Relaxed structures: Pd5GaAs

A uniaxial stress strained Pd5GaAs along [110]. Positive strain is tensile. Indices refer to the conventional cell of the ordered crystal (P4/mmm). The atoms and the rest of the lattice relaxed, so that the only stress is the imposed one.

Pd5GaAs (P4/mmm), -1% uniaxial strain along [110], relaxed in PBEsol (VASP):
{"group": "Cmmm", "cell": {"a": 5.506, "b": 5.571, "c": 6.869}, "sites": [["As", "2d", 0, 0, 0.5], ["Ga", "2b", 0, 0.5, 0], ["Pd", "2a", 0, 0, 0], ["Pd", "8m", 0.25, 0.25, 0.2789]]}

Pd5GaAs (P4/mmm), -0.5% uniaxial strain along [110], relaxed in PBEsol (VASP):
{"group": "Cmmm", "cell": {"a": 5.534, "b": 5.566, "c": 6.853}, "sites": [["As", "2d", 0, 0, 0.5], ["Ga", "2b", 0, 0.5, 0], ["Pd", "2a", 0, 0, 0], ["Pd", "8m", 0.25, 0.25, 0.2789]]}

Pd5GaAs (P4/mmm), +0.5% uniaxial strain along [110], relaxed in PBEsol (VASP):
{"group": "Cmmm", "cell": {"a": 5.557, "b": 5.589, "c": 6.822}, "sites": [["As", "2d", 0, 0, 0.5], ["Ga", "2b", 0, 0.5, 0], ["Pd", "2a", 0, 0, 0], ["Pd", "8m", 0.25, 0.25, 0.2787]]}

Pd5GaAs (P4/mmm), +1% uniaxial strain along [110], relaxed in PBEsol (VASP):
{"group": "Cmmm", "cell": {"a": 5.553, "b": 5.617, "c": 6.806}, "sites": [["As", "2d", 0, 0, 0.5], ["Ga", "2b", 0, 0.5, 0], ["Pd", "2a", 0, 0, 0], ["Pd", "8m", 0.25, 0.25, 0.2787]]}

Pd5GaAs (P4/mmm), +1% uniaxial strain along [110], other dimensions held, relaxed in PBEsol (VASP):
{"group": "Cmmm", "cell": {"a": 5.561, "b": 5.617, "c": 6.838}, "sites": [["As", "2d", 0, 0, 0.5], ["Ga", "2b", 0, 0.5, 0], ["Pd", "2a", 0, 0, 0], ["Pd", "8m", 0.25, 0.25, 0.2787]]}
